Relaxed structures: AgIn2

Films of AgIn2 with (101) faces were cut to different thicknesses. Each has the bulk's composition, and bare surfaces. The in-plane lattice was held at the bulk's, and all atoms relaxed.

AgIn2 (I4/mcm), relaxed in PBE:
{"group": "I4/mcm", "cell": {"a": 6.948, "c": 5.815}, "sites": [["Ag", "4a", 0, 0, 0.25], ["In", "8h", 0.1552, 0.3448, 0.5]]}

The (101) surface of AgIn2 (I4/mcm), 4.4 Å film, relaxed in PBE:
6
Lattice="5.7083 -0.0234 0 -1.4582 5.5189 0 0 0 16.0619" pbc="T T F"
In 0.243 2.41 6.4
Ag -0.734 5.111 6.922
In 3.619 0.202 7.4
In 3.512 3.066 8.662
Ag 0.698 3.7 9.14
In 1.179 0.882 9.662

The (101) surface of AgIn2 (I4/mcm), 6.6 Å film, relaxed in PBE:
9
Lattice="5.7083 -0.0234 0 -1.4582 5.5189 0 0 0 18.2786" pbc="T T F"
In 0.532 2.407 6.52
Ag -0.729 5.125 7.001
In 3.578 0.264 7.334
In 3.518 3.067 8.527
Ag 0.71 3.858 9.139
In 0.696 0.858 9.751
In 3.676 0.188 10.945
Ag 2.298 2.784 11.277
In -0.65 3.321 11.759

The (101) surface of AgIn2 (I4/mcm), 8.9 Å film, relaxed in PBE:
12
Lattice="5.7083 -0.0234 0 -1.4582 5.5189 0 0 0 20.4952" pbc="T T F"
In 0.275 2.34 6.459
Ag -0.778 5.05 7
In 3.534 0.19 7.348
In 3.497 2.98 8.653
Ag 0.646 3.813 9.169
In 0.631 0.892 9.611
In 3.671 0.172 10.884
Ag 2.198 2.77 11.326
In -0.653 3.602 11.842
In 0.769 0.874 13.148
Ag 3.622 1.533 13.495
In 2.569 4.243 14.036

The (101) surface of AgIn2 (I4/mcm), 11.1 Å film, relaxed in PBE:
15
Lattice="5.7083 -0.0234 0 -1.4582 5.5189 0 0 0 22.7119" pbc="T T F"
In 0.156 2.458 6.441
Ag -0.83 5.156 6.984
In 3.45 0.27 7.282
In 3.437 3.084 8.608
Ag 0.642 3.92 9.202
In 0.693 1.006 9.598
In 3.743 0.258 10.885
Ag 2.244 2.866 11.356
In -0.658 3.661 11.827
In 0.833 0.897 13.114
Ag 3.667 1.581 13.51
In 2.154 4.076 14.104
In -0.573 3.381 15.43
Ag 5.233 0.467 15.728
In 2.374 0.743 16.271
